Pb2MgSeTe2 (I4mm)

This crystal was modelled from Pb2CdSeTe2 (I4mm; itself made from PbTe by substitution) by replacing Cd by Mg.

Method
Structure relaxed by r2SCAN in the program VASP. Also run on that structure: LDA (VASP). Relaxed separately: PBE (GPAW) and the machine-learned potential PET-OMat-S.

Computing times, on virtual CPUs of a shared server
Method | k-points | One run
r2SCAN (VASP) | 8×8×8 | not given
PBE (GPAW) | 8×8×8 | 4.8 min on 8 CPUs
LDA (VASP) | 8×8×8 | not given
PET-OMat-S | n/a | under 1 s on 1 CPU
One run is the wall time to compute the 6-atom cell from scratch, at fixed geometry with those k-points, plus any analysis of its bands, orbitals and charges, which differs between methods.

Spin-orbit coupling is left out of the properties listed below, though the crystal holds Pb and Te.

Structure
The crystal is tetragonal (I4mm). Its primitive cell in fractional coordinates:
a, b, c = 4.437, 4.437, 9.792 Å; α, β, γ = 103.09°, 76.91°, 90°
Se 0.9868 0.0132 0.0264
Mg 0.8416 0.1584 0.3169
Te 0.3321 0.6679 0.3358
Te 0.6801 0.3199 0.6398
Pb 0.1618 0.8382 0.6764
Pb 0.4976 0.5024 0.0047

Mg has 1 Se at 2.69 and 5 Te at 3.00 to 3.14 Å.

Properties
Property | Method and value
Band gap (eV) | r2SCAN gives 0.65, PBE gives 0.27, LDA gives 0.16
Formation energy (eV/atom) | r2SCAN gives −0.697, PBE gives −0.568, PET-OMat-S gives −0.575
Volume per atom (Å³) | r2SCAN gives 30.44, PBE gives 30.76, PET-OMat-S gives 30.86
Harmonic-mean electron mass (m_e) | r2SCAN gives 0.183
Harmonic-mean hole mass (m_e) | r2SCAN gives 0.26

In r2SCAN the gap is indirect; the valence edge is mainly Te p; the conduction edge is mainly Mg s and Pb p.

Stability
At 0 K, PET-OMat-S finds a vibration that is very soft or unstable.